Relaxed structures: CrC

In CrC, one Cr atom in 16 was replaced by V or Nb. All runs used one cell of 32 atoms, in which the atoms and the lattice relaxed.

V substituting for Cr in CrC (Fm-3m), 1 in 16, spin-polarized, relaxed in PBE (Quantum ESPRESSO):
{"group": "Im-3m", "cell": {"a": 8.211}, "sites": [["C", "8c", 0.25, 0.25, 0.25], ["C", "12d", 0, 0.25, 0.5], ["C", "12e", 0, 0, 0.2519], ["Cr", "6b", 0, 0, 0.5], ["Cr", "24h", 0, 0.2498, 0.2498], ["V", "2a", 0, 0, 0]]}

V substituting for Cr in CrC (Fm-3m), 1 in 16, spin-polarized, relaxed in r2SCAN (VASP) (doubtful):
{"group": "Im-3m", "cell": {"a": 8.293}, "sites": [["C", "8c", 0.25, 0.25, 0.25], ["C", "12d", 0, 0.25, 0.5], ["C", "12e", 0, 0, 0.2502], ["Cr", "6b", 0, 0, 0.5], ["Cr", "24h", 0, 0.2505, 0.2505], ["V", "2a", 0, 0, 0]]}

Nb substituting for Cr in CrC (Fm-3m), 1 in 16, spin-polarized, relaxed in PBE (Quantum ESPRESSO):
{"group": "Im-3m", "cell": {"a": 8.269}, "sites": [["C", "8c", 0.25, 0.25, 0.25], ["C", "12d", 0, 0.25, 0.5], ["C", "12e", 0, 0, 0.259], ["Cr", "6b", 0, 0, 0.5], ["Cr", "24h", 0, 0.2519, 0.2519], ["Nb", "2a", 0, 0, 0]]}

Nb substituting for Cr in CrC (Fm-3m), 1 in 16, spin-polarized, relaxed in r2SCAN (VASP) (doubtful):
{"group": "Im-3m", "cell": {"a": 8.35}, "sites": [["C", "8c", 0.25, 0.25, 0.25], ["C", "12d", 0, 0.25, 0.5], ["C", "12e", 0, 0, 0.2572], ["Cr", "6b", 0, 0, 0.5], ["Cr", "24h", 0, 0.2522, 0.2522], ["Nb", "2a", 0, 0, 0]]}
